Ti2GaAl (Fm-3m)

This crystal was built from Sc2GaAl (Fm-3m) by replacing Sc by Ti.

Method
r2SCAN: meta-GGA DFT (our DFT code), gave the structure
HSE06: hybrid DFT (our DFT code), relaxed for itself
PBEsol: plane-wave DFT (our DFT code), relaxed for itself
AM05+SOC: plane-wave DFT (VASP), at the r2SCAN geometry

Computing times, on virtual CPUs of a shared AMD EPYC server
Method | k-points | One run
r2SCAN (our DFT code) | 10×10×10 | 24 s on 1 CPU
PBEsol (our DFT code) | 10×10×10 | 14 s on 1 CPU
AM05+SOC (VASP) | 10×10×10 | not given
r2SCAN (our DFT code, second run) | 10×10×10 | 11 s on 1 CPU
MS-B86bl (VASP) | 10×10×10 | not given
HSE06 (our DFT code) | 8×8×8 | 41 s on 2 CPUs
RPA@r2SCAN (VASP) | n/a | not given
PBEsol+DMFT (w2dynamics) | 16×16×16 | not given
One run is the wall time to compute the 4-atom cell from scratch, at fixed geometry with those k-points, plus any analysis of its bands, orbitals and charges, which differs between methods. The RPA's time for a cell covers about twenty starts of its program, on the primitive cell and several k-meshes, which count as one run. DMFT's k-points and times are for primitive cells, which can have fewer atoms, and one run covers its bands and all the iterations of its loop.

A machine-learned potential finds that this structure, once disturbed, distorts and gains at least 176 meV per atom. The Fermi velocity is from interpolated bands, which at times puts it 10 to 20% too low. HSE06 tends to make a metal's bands too wide and its moments too large, so a GGA is often nearer to measurement. The density of states is a broadened average over interpolated bands, and can be 20% or more from the value at the Fermi level itself.

Structure
The crystal is cubic (Fm-3m). Its primitive cell in extended XYZ format, in Å:
4
Lattice="0 3.1583 3.1583 3.1583 0 3.1583 3.1583 3.1583 0" pbc="T T T"
Al 3.158 3.158 3.158
Ti 1.579 1.579 1.579
Ti 4.737 4.737 4.737
Ga 0 0 0

Properties
Property | Method and value
Formation energy (eV/atom) | r2SCAN gives −0.322, HSE06 gives −0.311, PBEsol gives −0.304
Volume per atom (Å³) | r2SCAN gives 15.75, HSE06 gives 15.70, PBEsol gives 15.49
Density of states at E_F (states/eV per atom) | r2SCAN gives 1.03, HSE06 gives 0.67, PBEsol gives 1.27, AM05+SOC gives 1.30
Highest phonon at Γ (cm⁻¹) | HSE06 gives 302, PBEsol gives 298
Mean Fermi velocity (10⁵ m/s) | r2SCAN gives 3.0, HSE06 gives 4.5, PBEsol gives 2.5

It has no band gap in r2SCAN, and the states at the Fermi level are mainly Ti d. It has none in HSE06 either. Dynamical mean-field theory (PBEsol+DMFT in w2dynamics; U = 3.7 eV and J = 0.57 eV on Ti d) describes the paramagnet at 600 K. Such results depend on U and J. The paramagnet is a Fermi liquid. It has a mass enhancement of 1.3 and no large unscreened d moment.

Stability
At 0 K, PBEsol finds it unstable against strain. The RPA's numerical error is about 5 meV per atom in a crystal with a clear gap and 15 in one without, or at times three times that, so it doesn't resolve smaller differences. In RPA@r2SCAN (VASP), at the r2SCAN geometry, this crystal's formation energy from the elements is −0.292 eV/atom.